Relaxed structures: Ir3Rh2

Films of Ir3Rh2 with (110) faces were cut to different thicknesses. Each has the bulk's composition, and bare surfaces. Indices refer to the conventional cell of the ordered crystal (I4/mmm). On the cubic axes of the simpler crystal in which Rh and Ir aren't told apart, (110) is of the type {100}. The in-plane lattice was held at the bulk's, and all atoms relaxed.

The (110) surface of Ir3Rh2 (I4/mmm), 3.8 Å film, relaxed in r2SCAN:
10
Lattice="9.77 -0.0013 0 -0.7476 3.7496 0 0 0 14.9032" pbc="T T F"
Rh 1.885 0.376 6.529
Rh 7.138 3.372 6.529
Ir 5.636 1.124 6.608
Ir 3.387 2.625 6.608
Ir -0.374 1.875 6.659
Ir 0 0 8.245
Ir 3.76 0.75 8.295
Ir 5.262 2.999 8.295
Rh 7.511 1.498 8.374
Rh 1.511 2.251 8.374

The (110) surface of Ir3Rh2 (I4/mmm), 3.8 Å film, relaxed in PBEsol:
10
Lattice="9.7263 -0.0019 0 -0.7445 3.734 0 0 0 14.9032" pbc="T T F"
Rh 1.873 0.374 6.545
Rh 7.108 3.359 6.545
Ir 5.61 1.119 6.603
Ir -0.372 1.867 6.643
Ir 3.372 2.614 6.603
Ir 0 0 8.26
Ir 3.744 0.747 8.3
Ir 5.238 2.986 8.3
Rh 7.481 1.492 8.358
Rh 1.501 2.241 8.358

The (110) surface of Ir3Rh2 (I4/mmm), 5.7 Å film, relaxed in r2SCAN:
15
Lattice="9.77 -0.0013 0 -0.7476 3.7496 0 0 0 16.8063" pbc="T T F"
Rh 1.878 0.374 6.553
Ir 5.616 1.12 6.588
Ir -0.374 1.875 6.608
Ir 3.406 2.628 6.588
Rh 7.145 3.374 6.553
Ir 0 0 8.403
Ir 3.748 0.747 8.403
Rh 7.519 1.499 8.403
Rh 1.503 2.249 8.403
Ir 5.274 3.001 8.403
Ir 5.616 1.12 10.218
Ir -0.374 1.875 10.199
Ir 3.406 2.628 10.218
Rh 1.878 0.374 10.253
Rh 7.145 3.374 10.253

The (110) surface of Ir3Rh2 (I4/mmm), 5.7 Å film, relaxed in PBEsol:
15
Lattice="9.7263 -0.0019 0 -0.7445 3.734 0 0 0 16.8063" pbc="T T F"
Rh 1.868 0.373 6.563
Ir 5.594 1.115 6.59
Ir -0.372 1.867 6.61
Ir 3.387 2.617 6.59
Rh 7.113 3.36 6.563
Ir 0 0 8.403
Ir 3.733 0.744 8.403
Rh 7.485 1.493 8.403
Rh 1.496 2.24 8.403
Ir 5.249 2.988 8.403
Rh 1.868 0.373 10.244
Ir 5.594 1.115 10.216
Ir -0.372 1.867 10.197
Ir 3.387 2.617 10.216
Rh 7.113 3.36 10.244

The (110) surface of Ir3Rh2 (I4/mmm), 7.6 Å film, relaxed in r2SCAN:
20
Lattice="9.77 -0.0013 0 -0.7476 3.7496 0 0 0 18.7095" pbc="T T F"
Rh 1.88 0.375 6.537
Rh 7.143 3.373 6.537
Ir 5.618 1.12 6.572
Ir -0.374 1.875 6.591
Ir 3.405 2.628 6.572
Ir 0 0 8.351
Ir 3.77 0.752 8.376
Rh 7.527 1.501 8.395
Rh 1.496 2.248 8.395
Ir 5.253 2.997 8.376
Rh 1.869 0.373 10.315
Ir 5.627 1.122 10.333
Ir 3.396 2.626 10.333
Rh 7.153 3.376 10.315
Ir -0.374 1.875 10.358
Ir 0 0 12.118
Ir 3.779 0.753 12.138
Ir 5.244 2.995 12.138
Rh 7.516 1.499 12.172
Rh 1.506 2.25 12.172

The (110) surface of Ir3Rh2 (I4/mmm), 7.6 Å film, relaxed in PBEsol:
20
Lattice="9.7263 -0.0019 0 -0.7445 3.734 0 0 0 18.7095" pbc="T T F"
Rh 1.869 0.373 6.553
Ir 5.595 1.116 6.578
Ir -0.372 1.867 6.598
Ir 3.387 2.616 6.578
Rh 7.112 3.359 6.553
Ir 0 0 8.366
Ir 3.75 0.748 8.382
Rh 7.492 1.494 8.397
Rh 1.49 2.238 8.397
Ir 5.231 2.984 8.382
Rh 1.862 0.371 10.313
Ir 5.604 1.117 10.328
Ir -0.372 1.867 10.344
Ir 3.378 2.615 10.328
Rh 7.12 3.361 10.313
Ir 0 0 12.112
Ir 3.759 0.749 12.131
Ir 5.223 2.983 12.131
Rh 7.485 1.492 12.157
Rh 1.497 2.24 12.157
